Relaxed structures: MgRhPdZn

Films of MgRhPdZn with (110) faces were cut to different thicknesses. Each has the bulk's composition, and bare surfaces. The in-plane lattice was held at the bulk's, and all atoms relaxed.

MgRhPdZn (F-43m), relaxed in PBEsol:
{"group": "F-43m", "cell": {"a": 6.077}, "sites": [["Mg", "4a", 0, 0, 0], ["Pd", "4d", 0.25, 0.25, 0.75], ["Rh", "4c", 0.25, 0.25, 0.25], ["Zn", "4b", 0, 0, 0.5]]}

MgRhPdZn (F-43m), relaxed in r2SCAN+SOC:
{"group": "F-43m", "cell": {"a": 6.101}, "sites": [["Mg", "4a", 0, 0, 0], ["Pd", "4d", 0.25, 0.25, 0.75], ["Rh", "4c", 0.25, 0.25, 0.25], ["Zn", "4b", 0, 0, 0.5]]}

The (110) surface of MgRhPdZn (F-43m), 4.3 Å film, relaxed in r2SCAN:
8
Lattice="6.1008 0 0 0 4.3139 0 0 0 15.1488" pbc="T T F"
Mg 3.111 2.157 6.213
Zn 6.044 2.157 6.503
Pd 1.425 0 6.583
Rh 4.672 0 6.758
Rh 1.622 2.157 8.391
Zn 2.994 0 8.646
Pd 4.475 2.157 8.566
Mg 0.06 0 8.936

The (110) surface of MgRhPdZn (F-43m), 4.3 Å film, relaxed in PBEsol:
8
Lattice="6.0773 0 0 0 4.2973 0 0 0 15.1488" pbc="T T F"
Mg 3.094 2.149 6.179
Zn 6.025 2.149 6.482
Pd 1.412 0 6.616
Rh 4.662 0 6.776
Rh 1.623 2.149 8.372
Pd 4.451 2.149 8.533
Zn 2.986 0 8.667
Mg 0.055 0 8.97

The (110) surface of MgRhPdZn (F-43m), 4.3 Å film, relaxed in r2SCAN+SOC:
8
Lattice="6.101 0 0 0 4.314 0 0 0 15.1488" pbc="T T F"
Mg 3.11 2.157 6.211
Zn 6.045 2.157 6.502
Pd 1.425 0 6.586
Rh 4.672 0 6.758
Rh 1.622 2.157 8.391
Zn 2.995 0 8.647
Pd 4.475 2.157 8.563
Mg 0.059 0 8.938

The (110) surface of MgRhPdZn (F-43m), 6.4 Å film, relaxed in r2SCAN:
12
Lattice="6.1008 0 0 0 4.3139 0 0 0 17.2976" pbc="T T F"
Mg 3.07 2.157 6.33
Zn 6.074 2.157 6.545
Pd 1.496 0 6.58
Rh 4.611 0 6.598
Mg -0.001 0 8.649
Zn 3.066 0 8.649
Rh 1.569 2.157 8.649
Pd 4.518 2.157 8.649
Pd 1.496 0 10.718
Rh 4.611 0 10.699
Zn 6.074 2.157 10.753
Mg 3.07 2.157 10.967

The (110) surface of MgRhPdZn (F-43m), 6.4 Å film, relaxed in PBEsol:
12
Lattice="6.0773 0 0 0 4.2973 0 0 0 17.2976" pbc="T T F"
Mg 3.056 2.149 6.311
Pd 1.488 0 6.591
Rh 4.593 0 6.612
Zn 6.052 2.149 6.552
Mg 0.002 0 8.649
Zn 3.051 0 8.649
Rh 1.575 2.149 8.649
Pd 4.494 2.149 8.649
Pd 1.488 0 10.706
Rh 4.593 0 10.686
Zn 6.052 2.149 10.746
Mg 3.056 2.149 10.986

The (110) surface of MgRhPdZn (F-43m), 6.4 Å film, relaxed in r2SCAN+SOC:
12
Lattice="6.101 0 0 0 4.314 0 0 0 17.2976" pbc="T T F"
Mg 3.069 2.157 6.33
Zn 6.074 2.157 6.545
Pd 1.496 0 6.58
Rh 4.612 0 6.598
Mg 0 0 8.649
Zn 3.066 0 8.649
Rh 1.57 2.157 8.649
Pd 4.518 2.157 8.649
Pd 1.496 0 10.718
Rh 4.612 0 10.7
Zn 6.074 2.157 10.753
Mg 3.069 2.157 10.968

The (110) surface of MgRhPdZn (F-43m), 8.6 Å film, relaxed in r2SCAN:
16
Lattice="6.1008 0 0 0 4.3139 0 0 0 19.4464" pbc="T T F"
Mg 3.082 2.157 6.292
Zn 6.065 2.157 6.472
Pd 1.475 0 6.599
Rh 4.629 0 6.642
Rh 1.539 2.157 8.547
Pd 4.56 2.157 8.614
Zn 3.059 0 8.678
Mg 6.093 0 8.744
Mg 3.043 2.157 10.702
Pd 1.51 0 10.832
Zn 0.009 2.157 10.768
Rh 4.59 0 10.899
Rh 1.579 2.157 12.804
Pd 4.525 2.157 12.847
Zn 3.015 0 12.975
Mg 0.032 0 13.155

The (110) surface of MgRhPdZn (F-43m), 8.6 Å film, relaxed in PBEsol:
16
Lattice="6.0773 0 0 0 4.2973 0 0 0 19.4464" pbc="T T F"
Mg 3.067 2.149 6.267
Zn 6.044 2.149 6.468
Pd 1.467 0 6.625
Rh 4.612 0 6.664
Rh 1.539 2.149 8.538
Pd 4.539 2.149 8.598
Zn 3.046 0 8.697
Mg 6.072 0 8.761
Zn 0.007 2.149 10.749
Mg 3.033 2.149 10.685
Pd 1.501 0 10.849
Rh 4.577 0 10.908
Rh 1.573 2.149 12.782
Pd 4.506 2.149 12.822
Zn 3.006 0 12.978
Mg 0.028 0 13.18

The (110) surface of MgRhPdZn (F-43m), 8.6 Å film, relaxed in r2SCAN+SOC:
16
Lattice="6.101 0 0 0 4.314 0 0 0 19.4464" pbc="T T F"
Mg 3.082 2.157 6.29
Zn 6.066 2.157 6.471
Pd 1.475 0 6.6
Rh 4.63 0 6.642
Rh 1.539 2.157 8.547
Pd 4.56 2.157 8.613
Zn 3.06 0 8.678
Mg 6.094 0 8.745
Mg 3.043 2.157 10.702
Pd 1.51 0 10.834
Zn 0.009 2.157 10.768
Rh 4.59 0 10.9
Rh 1.579 2.157 12.804
Pd 4.525 2.157 12.846
Zn 3.015 0 12.976
Mg 0.031 0 13.156
